Relaxed structures: In6GaAs2Sb5

The amount of Al in In6GaAs2Sb5 was varied, by putting it in place of one In atom (site 4 of 6) in cells of 56 and 14 atoms. In each cell the atoms and the lattice relaxed.

In6GaAs2Sb5 (R3m), relaxed in GAM (VASP):
{"group": "R3m", "cell": {"a": 4.655, "c": 79.555}, "sites": [["As", "3a", 0, 0, 0.6037], ["As", "3a", 0, 0, 0.8963], ["Ga", "3a", 0, 0, 0.5718], ["In", "3a", 0, 0, 0.1459], ["In", "3a", 0, 0, 0.2806], ["In", "3a", 0, 0, 0.4296], ["In", "3a", 0, 0, 0.7132], ["In", "3a", 0, 0, 0.8622], ["In", "3a", 0, 0, 0.997], ["Sb", "3a", 0, 0, 0.0337], ["Sb", "3a", 0, 0, 0.1824], ["Sb", "3a", 0, 0, 0.3175], ["Sb", "3a", 0, 0, 0.4662], ["Sb", "3a", 0, 0, 0.7499]]}

In6GaAs2Sb5 (R3m), relaxed in r2SCAN+D4 (our DFT code):
{"group": "R3m", "cell": {"a": 4.495, "c": 77.062}, "sites": [["As", "3a", 0, 0, 0.1032], ["As", "3a", 0, 0, 0.3964], ["Ga", "3a", 0, 0, 0.4283], ["In", "3a", 0, 0, 0.0032], ["In", "3a", 0, 0, 0.1374], ["In", "3a", 0, 0, 0.2868], ["In", "3a", 0, 0, 0.5703], ["In", "3a", 0, 0, 0.7197], ["In", "3a", 0, 0, 0.8538], ["Sb", "3a", 0, 0, 0.2502], ["Sb", "3a", 0, 0, 0.5338], ["Sb", "3a", 0, 0, 0.683], ["Sb", "3a", 0, 0, 0.8174], ["Sb", "3a", 0, 0, 0.9666]]}

In6GaAs2Sb5 (R3m), relaxed in HSE06 (our DFT code):
{"group": "R3m", "cell": {"a": 4.511, "c": 77.202}, "sites": [["As", "3a", 0, 0, 0.1037], ["As", "3a", 0, 0, 0.3961], ["Ga", "3a", 0, 0, 0.4281], ["In", "3a", 0, 0, 0.0029], ["In", "3a", 0, 0, 0.1381], ["In", "3a", 0, 0, 0.2867], ["In", "3a", 0, 0, 0.5704], ["In", "3a", 0, 0, 0.7192], ["In", "3a", 0, 0, 0.8542], ["Sb", "3a", 0, 0, 0.2501], ["Sb", "3a", 0, 0, 0.5339], ["Sb", "3a", 0, 0, 0.6825], ["Sb", "3a", 0, 0, 0.8177], ["Sb", "3a", 0, 0, 0.9663]]}

Al substituting for In (site 4 of 6) in In6GaAs2Sb5 (R3m), 4.17% Al, relaxed in r2SCAN (our DFT code):
{"group": "R3m", "cell": {"a": 9.004, "c": 77.164}, "sites": [["Al", "3a", 0, 0, 0.3541], ["As", "3a", 0, 0, 0.6033], ["As", "3a", 0, 0, 0.8969], ["As", "9b", 0.0004, 0.5002, 0.8965], ["As", "9b", 0.1675, 0.3351, 0.937], ["Ga", "3a", 0, 0, 0.9289], ["Ga", "9b", 0.0006, 0.5003, 0.9285], ["In", "3a", 0, 0, 0.0703], ["In", "3a", 0, 0, 0.2196], ["In", "3a", 0, 0, 0.5033], ["In", "3a", 0, 0, 0.6375], ["In", "3a", 0, 0, 0.7859], ["In", "9b", 0.0005, 0.5002, 0.3539], ["In", "9b", 0.0007, 0.5004, 0.503], ["In", "9b", 0.0025, 0.5012, 0.0696], ["In", "9b", 0.1669, 0.3337, 0.5532], ["In", "9b", 0.1669, 0.3338, 0.12], ["In", "9b", 0.1685, 0.3369, 0.9713], ["Sb", "3a", 0, 0, 0.0338], ["Sb", "3a", 0, 0, 0.1827], ["Sb", "3a", 0, 0, 0.3193], ["Sb", "3a", 0, 0, 0.4667], ["Sb", "3a", 0, 0, 0.7491], ["Sb", "9b", 0.0014, 0.5007, 0.4663], ["Sb", "9b", 0.0121, 0.5061, 0.033], ["Sb", "9b", 0.1667, 0.3334, 0.6508], ["Sb", "9b", 0.1669, 0.3339, 0.5163], ["Sb", "9b", 0.167, 0.3341, 0.0834]]}

Al substituting for In (site 4 of 6) in In6GaAs2Sb5 (R3m), 4.17% Al, relaxed in PBEsol (our DFT code):
{"group": "R3m", "cell": {"a": 8.961, "c": 76.746}, "sites": [["Al", "3a", 0, 0, 0.854], ["As", "3a", 0, 0, 0.1032], ["As", "3a", 0, 0, 0.3968], ["As", "9b", 0.0004, 0.5002, 0.3964], ["As", "9b", 0.1675, 0.3349, 0.4369], ["Ga", "3a", 0, 0, 0.429], ["Ga", "9b", 0.0006, 0.5003, 0.4286], ["In", "3a", 0, 0, 0.0034], ["In", "3a", 0, 0, 0.1375], ["In", "3a", 0, 0, 0.2858], ["In", "3a", 0, 0, 0.5703], ["In", "3a", 0, 0, 0.7196], ["In", "9b", 0.0006, 0.5003, 0.8539], ["In", "9b", 0.0008, 0.5004, 0.003], ["In", "9b", 0.0025, 0.5013, 0.5696], ["In", "9b", 0.1669, 0.3338, 0.62], ["In", "9b", 0.1669, 0.3338, 0.0533], ["In", "9b", 0.1685, 0.3369, 0.4712], ["Sb", "3a", 0, 0, 0.2491], ["Sb", "3a", 0, 0, 0.5338], ["Sb", "3a", 0, 0, 0.6827], ["Sb", "3a", 0, 0, 0.8192], ["Sb", "3a", 0, 0, 0.9667], ["Sb", "9b", 0.0016, 0.5008, 0.9663], ["Sb", "9b", 0.0118, 0.5059, 0.533], ["Sb", "9b", 0.1667, 0.3334, 0.1508], ["Sb", "9b", 0.167, 0.3339, 0.0164], ["Sb", "9b", 0.167, 0.3341, 0.5834]]}

Al substituting for In (site 4 of 6) in In6GaAs2Sb5 (R3m), 4.17% Al, relaxed in GAM (VASP):
{"group": "R3m", "cell": {"a": 9.285, "c": 79.317}, "sites": [["Al", "3a", 0, 0, 0.1457], ["As", "3a", 0, 0, 0.6034], ["As", "3a", 0, 0, 0.8963], ["As", "9b", 0.0022, 0.5011, 0.8959], ["As", "9b", 0.1669, 0.3337, 0.937], ["Ga", "3a", 0, 0, 0.5713], ["Ga", "9b", 0.1671, 0.3342, 0.905], ["In", "3a", 0, 0, 0.2807], ["In", "3a", 0, 0, 0.4295], ["In", "3a", 0, 0, 0.7141], ["In", "3a", 0, 0, 0.8622], ["In", "3a", 0, 0, 0.9968], ["In", "9b", 0.0004, 0.5002, 0.2805], ["In", "9b", 0.0004, 0.5002, 0.7133], ["In", "9b", 0.0034, 0.5017, 0.8616], ["In", "9b", 0.1667, 0.3334, 0.4792], ["In", "9b", 0.167, 0.3339, 0.3305], ["In", "9b", 0.1681, 0.3362, 0.7635], ["Sb", "3a", 0, 0, 0.0336], ["Sb", "3a", 0, 0, 0.1803], ["Sb", "3a", 0, 0, 0.3177], ["Sb", "3a", 0, 0, 0.4661], ["Sb", "3a", 0, 0, 0.751], ["Sb", "9b", 0.0005, 0.5003, 0.75], ["Sb", "9b", 0.0005, 0.5003, 0.3174], ["Sb", "9b", 0.1667, 0.3335, 0.5157], ["Sb", "9b", 0.1673, 0.3346, 0.3672], ["Sb", "9b", 0.1736, 0.3471, 0.8003]]}

Al substituting for In (site 4 of 6) in In6GaAs2Sb5 (R3m), 4.17% Al, relaxed in r2SCAN+D4 (our DFT code):
{"group": "R3m", "cell": {"a": 8.968, "c": 76.889}, "sites": [["Al", "3a", 0, 0, 0.854], ["As", "3a", 0, 0, 0.1032], ["As", "3a", 0, 0, 0.3969], ["As", "9b", 0.0004, 0.5002, 0.3966], ["As", "9b", 0.1675, 0.3351, 0.437], ["Ga", "3a", 0, 0, 0.429], ["Ga", "9b", 0.0006, 0.5003, 0.4286], ["In", "3a", 0, 0, 0.0033], ["In", "3a", 0, 0, 0.1375], ["In", "3a", 0, 0, 0.2858], ["In", "3a", 0, 0, 0.5703], ["In", "3a", 0, 0, 0.7196], ["In", "9b", 0.0005, 0.5003, 0.8539], ["In", "9b", 0.0008, 0.5004, 0.003], ["In", "9b", 0.0025, 0.5013, 0.5696], ["In", "9b", 0.1669, 0.3338, 0.0532], ["In", "9b", 0.1669, 0.3338, 0.62], ["In", "9b", 0.1685, 0.337, 0.4713], ["Sb", "3a", 0, 0, 0.2491], ["Sb", "3a", 0, 0, 0.5338], ["Sb", "3a", 0, 0, 0.6827], ["Sb", "3a", 0, 0, 0.8193], ["Sb", "3a", 0, 0, 0.9667], ["Sb", "9b", 0.0015, 0.5008, 0.9663], ["Sb", "9b", 0.0122, 0.5061, 0.533], ["Sb", "9b", 0.1667, 0.3334, 0.1508], ["Sb", "9b", 0.167, 0.3339, 0.0164], ["Sb", "9b", 0.167, 0.3341, 0.5834]]}

Al substituting for In (site 4 of 6) in In6GaAs2Sb5 (R3m), 4.17% Al, relaxed in r2SCANh (our DFT code):
{"group": "R3m", "cell": {"a": 8.969, "c": 76.996}, "sites": [["Al", "3a", 0, 0, 0.3541], ["As", "3a", 0, 0, 0.6034], ["As", "3a", 0, 0, 0.8968], ["As", "9b", 0.0004, 0.5002, 0.8965], ["As", "9b", 0.1675, 0.335, 0.9371], ["Ga", "3a", 0, 0, 0.9289], ["Ga", "9b", 0.0006, 0.5003, 0.9285], ["In", "3a", 0, 0, 0.0703], ["In", "3a", 0, 0, 0.2194], ["In", "3a", 0, 0, 0.5032], ["In", "3a", 0, 0, 0.6376], ["In", "3a", 0, 0, 0.7858], ["In", "9b", 0.0005, 0.5003, 0.354], ["In", "9b", 0.0007, 0.5004, 0.5029], ["In", "9b", 0.0025, 0.5012, 0.0697], ["In", "9b", 0.1669, 0.3337, 0.553], ["In", "9b", 0.1669, 0.3337, 0.1199], ["In", "9b", 0.1684, 0.3367, 0.9714], ["Sb", "3a", 0, 0, 0.0339], ["Sb", "3a", 0, 0, 0.1826], ["Sb", "3a", 0, 0, 0.3193], ["Sb", "3a", 0, 0, 0.4666], ["Sb", "3a", 0, 0, 0.7492], ["Sb", "9b", 0, 0.5, 0.3176], ["Sb", "9b", 0.0014, 0.5007, 0.4663], ["Sb", "9b", 0.0119, 0.506, 0.0331], ["Sb", "9b", 0.1669, 0.3339, 0.5163], ["Sb", "9b", 0.167, 0.334, 0.0834]]}

Al substituting for In (site 4 of 6) in In6GaAs2Sb5 (R3m), 4.17% Al, relaxed in HSE06 (our DFT code):
{"group": "R3m", "cell": {"a": 8.992, "c": 77.167}, "sites": [["Al", "3a", 0, 0, 0.6458], ["As", "3a", 0, 0, 0.1033], ["As", "3a", 0, 0, 0.3964], ["As", "9b", 0.0017, 0.5008, 0.396], ["As", "9b", 0.1669, 0.3337, 0.437], ["Ga", "3a", 0, 0, 0.0712], ["Ga", "9b", 0.167, 0.3339, 0.4049], ["In", "3a", 0, 0, 0.2142], ["In", "3a", 0, 0, 0.3622], ["In", "3a", 0, 0, 0.4969], ["In", "3a", 0, 0, 0.7808], ["In", "3a", 0, 0, 0.9296], ["In", "9b", 0.0004, 0.5002, 0.7805], ["In", "9b", 0.0004, 0.5002, 0.2134], ["In", "9b", 0.0033, 0.5016, 0.3617], ["In", "9b", 0.1669, 0.3338, 0.9792], ["In", "9b", 0.167, 0.334, 0.8306], ["In", "9b", 0.1679, 0.3358, 0.2636], ["Sb", "3a", 0, 0, 0.2508], ["Sb", "3a", 0, 0, 0.5335], ["Sb", "3a", 0, 0, 0.6806], ["Sb", "3a", 0, 0, 0.8175], ["Sb", "3a", 0, 0, 0.9661], ["Sb", "9b", 0.0005, 0.5003, 0.8172], ["Sb", "9b", 0.0007, 0.5003, 0.2499], ["Sb", "9b", 0.1667, 0.3334, 0.0156], ["Sb", "9b", 0.1673, 0.3347, 0.8671], ["Sb", "9b", 0.1727, 0.3453, 0.3002]]}

Al substituting for In (site 4 of 6) in In6GaAs2Sb5 (R3m), 16.7% Al, relaxed in r2SCAN (our DFT code):
14
Lattice="-4.4703 0 0 2.2351 -3.8714 0 2.2351 1.2905 25.5695" pbc="T T T"
In 0 0 0.215
Sb 0 -2.581 1.257
In 0 -2.581 4.099
As -2.235 -1.29 4.901
Ga -2.235 -1.29 7.37
As 0 0 8.016
In 0 0 10.659
Sb 0 -2.581 11.712
Al 0 -2.581 14.371
Sb 2.235 -1.29 15.207
In 2.235 -1.29 18.038
Sb 0 0 19.092
In 0 0 21.911
Sb 0 -2.581 22.961

Al substituting for In (site 4 of 6) in In6GaAs2Sb5 (R3m), 16.7% Al, relaxed in PBEsol (our DFT code):
14
Lattice="-4.4505 0 0 2.2253 -3.8543 0 2.2253 1.2848 25.439" pbc="T T T"
In 0 0 0.218
Sb 0 -2.57 1.257
In 0 -2.57 4.088
As -2.225 -1.285 4.867
Ga -2.225 -1.285 7.335
As 0 0 7.966
In 0 0 10.598
Sb 0 -2.57 11.648
Al 0 -2.57 14.298
Sb 2.225 -1.285 15.13
In 2.225 -1.285 17.944
Sb 0 0 18.997
In 0 0 21.8
Sb 0 -2.57 22.848

Al substituting for In (site 4 of 6) in In6GaAs2Sb5 (R3m), 16.7% Al, relaxed in GAM (VASP):
14
Lattice="-4.601 0 0 2.3005 -3.9845 0 2.3005 1.3282 26.2518" pbc="T T T"
In 0 0 0.216
Sb 0 -2.656 1.268
In 0 -2.656 4.198
As -2.3 -1.328 5.027
Ga -2.3 -1.328 7.569
As 0 0 8.274
In 0 0 10.983
Sb 0 -2.656 12.05
Al 0 -2.656 14.752
Sb 2.3 -1.328 15.596
In 2.3 -1.328 18.513
Sb 0 0 19.583
In 0 0 22.492
Sb 0 -2.656 23.553

Al substituting for In (site 4 of 6) in In6GaAs2Sb5 (R3m), 16.7% Al, relaxed in r2SCAN+D4 (our DFT code):
14
Lattice="-4.4526 0 0 2.2263 -3.8561 0 2.2263 1.2853 25.4789" pbc="T T T"
In 0 0 0.215
Sb 0 -2.571 1.258
In 0 -2.571 4.088
As -2.226 -1.285 4.885
Ga -2.226 -1.285 7.347
As 0 0 7.984
In 0 0 10.618
Sb 0 -2.571 11.669
Al 0 -2.571 14.319
Sb 2.226 -1.285 15.151
In 2.226 -1.285 17.971
Sb 0 0 19.025
In 0 0 21.832
Sb 0 -2.571 22.882

Al substituting for In (site 4 of 6) in In6GaAs2Sb5 (R3m), 16.7% Al, relaxed in HSE06 (our DFT code):
14
Lattice="-4.4691 0 0 2.2346 -3.8704 0 2.2346 1.2901 25.5254" pbc="T T T"
In 0 0 0.202
Sb 0 -2.58 1.229
In 0 -2.58 4.06
As -2.235 -1.29 4.868
Ga -2.235 -1.29 7.338
As 0 0 8.026
In 0 0 10.675
Sb 0 -2.58 11.704
Al 0 -2.58 14.364
Sb 2.235 -1.29 15.196
In 2.235 -1.29 18.024
Sb 0 0 19.061
In 0 0 21.877
Sb 0 -2.58 22.909
